Relaxed structures: V3Mo3Sn2

In V3Mo3Sn2, every V atom was replaced by Cr or W. Each began in the structure of V3Mo3Sn2, and the atoms and the lattice relaxed within its symmetry.

V3Mo3Sn2 (R-3), relaxed in r2SCAN:
{"group": "R-3", "cell": {"a": 7.092, "c": 17.321}, "sites": [["Mo", "18f", 0.0029, 0.2517, 0.6242], ["Sn", "3a", 0, 0, 0], ["Sn", "3b", 0, 0, 0.5], ["Sn", "6c", 0, 0, 0.2456], ["V", "18f", 0.0009, 0.7495, 0.8751]]}

V3Mo3Sn2 (R-3), relaxed in PBEsol:
{"group": "R-3", "cell": {"a": 7.046, "c": 17.215}, "sites": [["Mo", "18f", 0.0029, 0.2516, 0.6243], ["Sn", "3a", 0, 0, 0], ["Sn", "3b", 0, 0, 0.5], ["Sn", "6c", 0, 0, 0.2456], ["V", "18f", 0.0014, 0.7498, 0.875]]}

V3Mo3Sn2 (R-3), relaxed in HSE12:
{"group": "R-3", "cell": {"a": 7.043, "c": 17.187}, "sites": [["Mo", "18f", 0.0038, 0.2523, 0.6238], ["Sn", "3a", 0, 0, 0], ["Sn", "3b", 0, 0, 0.5], ["Sn", "6c", 0, 0, 0.2461], ["V", "18f", 0.0017, 0.7501, 0.8749]]}

V3Mo3Sn2 (R-3), relaxed in HSE06:
{"group": "R-3", "cell": {"a": 7.054, "c": 17.223}, "sites": [["Mo", "18f", 0.0035, 0.2521, 0.624], ["Sn", "3a", 0, 0, 0], ["Sn", "3b", 0, 0, 0.5], ["Sn", "6c", 0, 0, 0.246], ["V", "18f", 0.0016, 0.75, 0.8749]]}

Cr3Mo3Sn2 (R-3), relaxed in PBEsol:
{"group": "R-3", "cell": {"a": 6.968, "c": 16.932}, "sites": [["Cr", "18f", 0.0052, 0.7495, 0.8745], ["Mo", "18f", 0.0043, 0.2522, 0.6243], ["Sn", "3a", 0, 0, 0], ["Sn", "3b", 0, 0, 0.5], ["Sn", "6c", 0, 0, 0.2433]]}

Cr3Mo3Sn2 (R-3), relaxed in HSE06:
{"group": "R-3", "cell": {"a": 6.964, "c": 16.927}, "sites": [["Cr", "18f", 0.0067, 0.7512, 0.8743], ["Mo", "18f", 0.0042, 0.2523, 0.6239], ["Sn", "3a", 0, 0, 0], ["Sn", "3b", 0, 0, 0.5], ["Sn", "6c", 0, 0, 0.243]]}

Mo3W3Sn2 (R-3), relaxed in PBEsol:
{"group": "R-3", "cell": {"a": 7.178, "c": 17.599}, "sites": [["Mo", "18f", 0.0014, 0.2523, 0.3755], ["Sn", "3a", 0, 0, 0], ["Sn", "3b", 0, 0, 0.5], ["Sn", "6c", 0, 0, 0.2517], ["W", "18f", 0.0016, 0.7526, 0.1255]]}

Mo3W3Sn2 (R-3), relaxed in HSE12:
{"group": "R-3", "cell": {"a": 7.176, "c": 17.596}, "sites": [["Mo", "18f", 0.0014, 0.2523, 0.3755], ["Sn", "3a", 0, 0, 0], ["Sn", "3b", 0, 0, 0.5], ["Sn", "6c", 0, 0, 0.2518], ["W", "18f", 0.0017, 0.7528, 0.1254]]}

Mo3W3Sn2 (R-3), relaxed in HSE06:
{"group": "R-3", "cell": {"a": 7.186, "c": 17.62}, "sites": [["Mo", "18f", 0.0014, 0.7491, 0.3755], ["Sn", "3a", 0, 0, 0], ["Sn", "3b", 0, 0, 0.5], ["Sn", "6c", 0, 0, 0.2518], ["W", "18f", 0.0017, 0.2489, 0.1255]]}

Cr3Mo3Sn2 (R-3), held on the lattice of V3Mo3Sn2, relaxed in r2SCAN:
{"group": "R-3", "cell": {"a": 7.092, "c": 17.321}, "sites": [["Cr", "18f", 0.0051, 0.2552, 0.8746], ["Mo", "18f", 0.0041, 0.7526, 0.6244], ["Sn", "3a", 0, 0, 0], ["Sn", "3b", 0, 0, 0.5], ["Sn", "6c", 0, 0, 0.2431]]}

Cr3Mo3Sn2 (R-3), held on the lattice of V3Mo3Sn2, relaxed in PBEsol:
{"group": "R-3", "cell": {"a": 7.046, "c": 17.215}, "sites": [["Cr", "18f", 0.005, 0.7496, 0.8746], ["Mo", "18f", 0.0042, 0.2516, 0.6244], ["Sn", "3a", 0, 0, 0], ["Sn", "3b", 0, 0, 0.5], ["Sn", "6c", 0, 0, 0.2433]]}

Cr3Mo3Sn2 (R-3), held on the lattice of V3Mo3Sn2, relaxed in HSE06:
{"group": "R-3", "cell": {"a": 7.055, "c": 17.223}, "sites": [["Cr", "18f", 0.007, 0.7516, 0.8744], ["Mo", "18f", 0.004, 0.2518, 0.624], ["Sn", "3a", 0, 0, 0], ["Sn", "3b", 0, 0, 0.5], ["Sn", "6c", 0, 0, 0.243]]}
